Relaxed structures: ScInN2

In ScInN2, every In atom was replaced by Al, Ga or Y. Each began in the structure of ScInN2, and the atoms and the lattice relaxed within its symmetry.

ScAlN2 (P2/m), relaxed in PBEsol (VASP):
{"group": "P2/m", "cell": {"a": 5.236, "b": 3.031, "c": 10.032, "beta": 99.91}, "sites": [["Al", "1b", 0, 0.5, 0], ["Al", "1d", 0.5, 0, 0], ["Al", "2m", 0.2466, 0, 0.2446], ["N", "2m", 0.1203, 0, 0.8861], ["N", "2m", 0.3835, 0, 0.6319], ["N", "2n", 0.1289, 0.5, 0.3642], ["N", "2n", 0.3592, 0.5, 0.1172], ["Sc", "1c", 0, 0, 0.5], ["Sc", "1h", 0.5, 0.5, 0.5], ["Sc", "2n", 0.2544, 0.5, 0.7606]]}

ScGaN2 (P2/m), unstable to distortion according to a learned potential, relaxed in PBEsol (VASP):
{"group": "P2/m", "cell": {"a": 5.349, "b": 3.098, "c": 10.19, "beta": 99.59}, "sites": [["Ga", "1b", 0, 0.5, 0], ["Ga", "1d", 0.5, 0, 0], ["Ga", "2m", 0.2631, 0, 0.2532], ["N", "2m", 0.1488, 0, 0.8895], ["N", "2m", 0.3726, 0, 0.6264], ["N", "2n", 0.1248, 0.5, 0.3691], ["N", "2n", 0.349, 0.5, 0.1283], ["Sc", "1c", 0, 0, 0.5], ["Sc", "1h", 0.5, 0.5, 0.5], ["Sc", "2n", 0.252, 0.5, 0.7602]]}

ScGaN2 (P2/m), held on the lattice of ScInN2, relaxed in PBEsol (VASP):
{"group": "P2/m", "cell": {"a": 5.586, "b": 3.238, "c": 10.676, "beta": 99.76}, "sites": [["Ga", "1b", 0, 0.5, 0], ["Ga", "1d", 0.5, 0, 0], ["Ga", "2m", 0.2909, 0, 0.2562], ["N", "2m", 0.1825, 0, 0.8943], ["N", "2m", 0.3724, 0, 0.626], ["N", "2n", 0.121, 0.5, 0.3749], ["N", "2n", 0.3224, 0.5, 0.1384], ["Sc", "1c", 0, 0, 0.5], ["Sc", "1h", 0.5, 0.5, 0.5], ["Sc", "2n", 0.2342, 0.5, 0.7569]]}
